Crystal record: Pt4CoNi (P4/mmm)

This crystal was derived from Pt2Ni (I4/mmm) by making a 1 + 1 superlattice of Ni and Co (001) planes.

Method
PBEsol: plane-wave DFT (VASP), gave the structure
HSE06: hybrid DFT (our DFT code), at the PBEsol geometry

Computing times, on virtual CPUs of a shared AMD EPYC server
Method | k-points | One run
PBEsol (VASP) | 13×13×3 | not given
TASK (VASP) | 13×13×3 | not given
r2SCAN (our DFT code) | 13×13×3 | 52 s on 1 CPU
HSE06 (our DFT code) | 12×12×3 | 50 s on 8 CPUs
PBEsol+DMFT (w2dynamics) | 14×14×4 | not given
One run is the wall time to compute the 6-atom cell from scratch, at fixed geometry with those k-points, plus any analysis of its bands, orbitals and charges, which differs between methods. DMFT's k-points and times are for primitive cells, which can have fewer atoms, and one run covers its bands and all the iterations of its loop.

The anisotropy is the energy with the spins across an axis, as a mean over such directions, less that with them along it. Here that axis is the crystal's main axis of symmetry. It is the spin-orbit part alone, with no dipolar or shape energy, for a perfectly ordered crystal at 0 K, from the magnetic force theorem on a finer k-mesh than the one listed (in the first method, 24×24×6). In tests on 17 metals, PBEsol gave the measured sign for 16, but came within a factor of two for only 10. HSE06 tends to make a metal's bands too wide and its moments too large, so a GGA is often nearer to measurement. The spins were started parallel, and another order may lie lower.

Structure
data_Pt4CoNi
_symmetry_space_group_name_H-M 'P4/mmm'
_symmetry_Int_Tables_number 123
_cell_length_a 2.707
_cell_length_b 2.707
_cell_length_c 11.137
_cell_angle_alpha 90
_cell_angle_beta 90
_cell_angle_gamma 90
loop_
_atom_site_label
_atom_site_fract_x
_atom_site_fract_y
_atom_site_fract_z
Co1 0 0 0
Ni1 0.5 0.5 0.5
Pt1 0 0 0.3436
Pt2 0.5 0.5 0.1578

Properties
Formation energy (eV/atom): PBEsol gives −0.078
Spin moment per atom (μB): PBEsol gives 0.67, HSE06 gives 0.71
Volume per atom (Å³): PBEsol gives 13.61
Magnetocrystalline anisotropy (positive for an easy axis), in meV/atom: PBEsol gives −0.049

It has no band gap in PBEsol, and the states at the Fermi level are mainly Pt d, Ni d and Co d. It has none in HSE06 either. In our DFT code, PBEsol gives a magnetocrystalline anisotropy (positive for an easy axis) of −0.073 meV/atom. r2SCAN in our DFT code disagrees on the magnetocrystalline anisotropy (positive for an easy axis), giving −0.410 meV/atom. LDA in our DFT code disagrees on the magnetocrystalline anisotropy (positive for an easy axis), giving 0.072 meV/atom. Local-orbital PBEsol in the program CP2K has no result, as it didn't converge within the allowed steps. Dynamical mean-field theory (PBEsol+DMFT in w2dynamics; U = 7.3 eV and J = 0.88 eV on Co d; U = 8.5 eV and J = 0.93 eV on Ni d) describes the paramagnet at 600 K. Such results depend on U and J. The paramagnet is a metal whose quasiparticles are damped, so its mass enhancement is rough. It has a mass enhancement of 2.1 and unscreened d moments of up to 1.3 μB.

Stability
At 0 K, PBEsol in our DFT code finds no imaginary vibration at the zone centre.